Relaxed structures: GaAs

In GaAs, one Ga atom in 16 was replaced by Nb or Ru. All runs used one cell of 32 atoms, in which the atoms and the lattice relaxed.

Ru substituting for Ga in GaAs (F-43m), 1 in 16, spin-polarized, relaxed in r2SCAN (VASP):
{"group": "I-43m", "cell": {"a": 11.323}, "sites": [["As", "8c", 0.1213, 0.1213, 0.8787], ["As", "24g", 0.125, 0.3746, 0.6254], ["Ga", "6b", 0, 0, 0.5], ["Ga", "24g", 0.0005, 0.2492, 0.2492], ["Ru", "2a", 0, 0, 0]]}

Ru substituting for Ga in GaAs (F-43m), 1 in 16, spin-polarized, relaxed in PBEsol (GPAW) (doubtful):
{"group": "I-43m", "cell": {"a": 11.364}, "sites": [["As", "8c", 0.1196, 0.1196, 0.8804], ["As", "24g", 0.125, 0.3745, 0.6255], ["Ga", "6b", 0, 0, 0.5], ["Ga", "24g", 0.0003, 0.2489, 0.2489], ["Ru", "2a", 0, 0, 0]]}
